Crystal record: KYZr2O6 (P4/mmm)

This crystal was derived from KYTi2O6 (P4/mmm; itself made from SrTiO3 by substitution) by replacing Ti by Zr.

Method
Structure relaxed by PBEsol in the program VASP. Also run on that structure: r2SCAN (VASP). Relaxed separately: the machine-learned potential MACE-MPA-0.

Computing times, on virtual CPUs of a shared server
Method | k-points | One run
PBEsol (VASP) | 8×8×4 | 3.4 min on 1 CPU
r2SCAN (VASP) | 8×8×4 | 4.6 min on 2 CPUs
MACE-MPA-0 | n/a | under 1 s on 1 CPU
One run is the wall time to compute the 10-atom cell from scratch, at fixed geometry with those k-points, plus any analysis of its bands, orbitals and charges, which differs between methods.

A machine-learned potential finds that this structure, once disturbed, distorts and gains at least 119 meV per atom.

Structure
The crystal is tetragonal (P4/mmm). Its primitive cell in extended XYZ format, in Å:
10
Lattice="4.0592 0 0 0 4.0592 0 0 0 8.2431" pbc="T T T"
O 0 2.03 1.69
O 2.03 0 1.69
O 2.03 2.03 0
O 0 2.03 6.553
O 2.03 0 6.553
O 2.03 2.03 4.122
K 0 0 4.122
Zr 2.03 2.03 2.043
Zr 2.03 2.03 6.2
Y 0 0 0

Stability
At 0 K, MACE-MPA-0 finds it unstable, with imaginary vibration at the zone centre (down to 169i cm⁻¹).

Properties
Band gap (eV): PBEsol gives 2.66, r2SCAN gives 3.26
Formation energy (eV/atom): PBEsol gives −3.187
Volume per atom (Å³): PBEsol gives 13.58, MACE-MPA-0 gives 14.25
Harmonic-mean electron mass (m_e): PBEsol gives 0.509

In PBEsol the gap is indirect; the valence edge is mainly O p; the conduction edge is mainly Zr d and Y d.